Relaxed structures: C9H7As3

In C9H7As3, every As atom was replaced by P, Sb or Bi. Each began in the structure of C9H7As3, and the atoms and the lattice relaxed within its symmetry.

C9H7As3 (P-1), relaxed in rVV10:
{"group": "P-1", "cell": {"a": 4.152, "b": 9.609, "c": 13.457, "alpha": 99.71, "beta": 95.17, "gamma": 100.28}, "sites": [["As", "2i", 0.0718, 0.1651, 0.6358], ["As", "2i", 0.1931, 0.848, 0.7212], ["As", "2i", 0.422, 0.6825, 0.0327], ["C", "2i", 0.0171, 0.6935, 0.2855], ["C", "2i", 0.0468, 0.4359, 0.2205], ["C", "2i", 0.1014, 0.5835, 0.2152], ["C", "2i", 0.1199, 0.6356, 0.7098], ["C", "2i", 0.2247, 0.5781, 0.6195], ["C", "2i", 0.2486, 0.6309, 0.133], ["C", "2i", 0.3927, 0.6778, 0.5641], ["C", "2i", 0.4432, 0.8208, 0.6068], ["C", "2i", 0.4733, 0.0753, 0.1557], ["H", "2i", 0.1384, 0.3698, 0.1592], ["H", "2i", 0.1709, 0.4628, 0.5898], ["H", "2i", 0.3101, 0.1506, 0.1448], ["H", "2i", 0.3325, 0.9722, 0.1665], ["H", "2i", 0.3895, 0.9425, 0.9097], ["H", "2i", 0.4454, 0.0922, 0.4291], ["H", "2i", 0.4709, 0.6399, 0.4907]]}

C9H7P3 (P-1), relaxed in rVV10:
{"group": "P-1", "cell": {"a": 3.999, "b": 9.309, "c": 13.497, "alpha": 96.91, "beta": 92.23, "gamma": 98.68}, "sites": [["C", "2i", 0.0146, 0.6962, 0.2788], ["C", "2i", 0.0432, 0.4348, 0.2156], ["C", "2i", 0.0992, 0.5852, 0.2075], ["C", "2i", 0.1216, 0.6387, 0.7095], ["C", "2i", 0.2155, 0.5811, 0.616], ["C", "2i", 0.2484, 0.6354, 0.122], ["C", "2i", 0.3859, 0.6863, 0.5592], ["C", "2i", 0.4352, 0.8288, 0.6059], ["C", "2i", 0.4546, 0.9274, 0.8265], ["H", "2i", 0.1292, 0.3669, 0.1529], ["H", "2i", 0.1491, 0.4659, 0.5869], ["H", "2i", 0.293, 0.9334, 0.8903], ["H", "2i", 0.3353, 0.1307, 0.1569], ["H", "2i", 0.4457, 0.9604, 0.1866], ["H", "2i", 0.4475, 0.0763, 0.427], ["H", "2i", 0.4628, 0.6563, 0.4839], ["P", "2i", 0.066, 0.1734, 0.6455], ["P", "2i", 0.1938, 0.8373, 0.7137], ["P", "2i", 0.4112, 0.6901, 0.0268]]}

C9H7Sb3 (P-1), relaxed in rVV10:
{"group": "P-1", "cell": {"a": 3.518, "b": 9.654, "c": 15.27, "alpha": 107.77, "beta": 91.47, "gamma": 100.32}, "sites": [["C", "2i", 0.0256, 0.515, 0.1442], ["C", "2i", 0.1189, 0.7987, 0.6239], ["C", "2i", 0.1298, 0.6498, 0.2237], ["C", "2i", 0.1317, 0.6084, 0.3077], ["C", "2i", 0.2071, 0.904, 0.5812], ["C", "2i", 0.2223, 0.7892, 0.2144], ["C", "2i", 0.2721, 0.9721, 0.8843], ["C", "2i", 0.3948, 0.9277, 0.2816], ["C", "2i", 0.4413, 0.0468, 0.6309], ["H", "2i", 0.0395, 0.3134, 0.4118], ["H", "2i", 0.0827, 0.8907, 0.9084], ["H", "2i", 0.0934, 0.884, 0.51], ["H", "2i", 0.1328, 0.0637, 0.882], ["H", "2i", 0.1745, 0.7896, 0.1433], ["H", "2i", 0.4604, 0.9833, 0.0696], ["H", "2i", 0.4687, 0.1349, 0.5993], ["Sb", "2i", 0.3814, 0.4393, 0.6255], ["Sb", "2i", 0.462, 0.3998, 0.0776], ["Sb", "2i", 0.4919, 0.8606, 0.7497]]}

C9H7P3 (P-1), held on the lattice of C9H7As3, relaxed in rVV10:
{"group": "P-1", "cell": {"a": 4.154, "b": 9.613, "c": 13.45, "alpha": 99.74, "beta": 95.16, "gamma": 100.39}, "sites": [["C", "2i", 0.0128, 0.6972, 0.2843], ["C", "2i", 0.0246, 0.4388, 0.2167], ["C", "2i", 0.0892, 0.5858, 0.2127], ["C", "2i", 0.1379, 0.6331, 0.7123], ["C", "2i", 0.2255, 0.5756, 0.6185], ["C", "2i", 0.2406, 0.6318, 0.1302], ["C", "2i", 0.3859, 0.6794, 0.5652], ["C", "2i", 0.4341, 0.8202, 0.6156], ["C", "2i", 0.495, 0.9179, 0.8398], ["H", "2i", 0.1051, 0.3712, 0.1537], ["H", "2i", 0.1623, 0.4612, 0.5861], ["H", "2i", 0.297, 0.136, 0.1492], ["H", "2i", 0.3562, 0.9189, 0.9055], ["H", "2i", 0.4129, 0.9702, 0.1676], ["H", "2i", 0.4529, 0.0864, 0.4137], ["H", "2i", 0.4575, 0.6489, 0.4897], ["P", "2i", 0.0631, 0.1719, 0.641], ["P", "2i", 0.2119, 0.8285, 0.7231], ["P", "2i", 0.4094, 0.6801, 0.0385]]}
